Relaxed structures: Cr3Rh

The amount of Lu in Cr3Rh was varied, by putting it in place of one Rh atom in cells of 32 and 16 atoms. In each cell the atoms and the lattice relaxed.

Lu substituting for Rh in Cr3Rh (Pm-3n), 12.5% Lu, spin-polarized, relaxed in PBEsol (our DFT code):
{"group": "Im-3", "cell": {"a": 9.217}, "sites": [["Cr", "24g", 0, 0.1315, 0.2599], ["Cr", "24g", 0, 0.3717, 0.249], ["Lu", "2a", 0, 0, 0], ["Rh", "6b", 0, 0, 0.5], ["Rh", "8c", 0.25, 0.25, 0.25]]}

Lu substituting for Rh in Cr3Rh (Pm-3n), 25% Lu, relaxed in PBEsol (our DFT code):
{"group": "Fm-3", "cell": {"a": 9.294}, "sites": [["Cr", "48h", 0, 0.2396, 0.3665], ["Lu", "4a", 0, 0, 0], ["Rh", "4b", 0, 0, 0.5], ["Rh", "8c", 0.25, 0.25, 0.25]]}

Lu substituting for Rh in Cr3Rh (Pm-3n), 25% Lu, relaxed in r2SCAN (VASP):
{"group": "Fm-3", "cell": {"a": 9.35}, "sites": [["Cr", "48h", 0, 0.2384, 0.3626], ["Lu", "4a", 0, 0, 0], ["Rh", "4b", 0, 0, 0.5], ["Rh", "8c", 0.25, 0.25, 0.25]]}
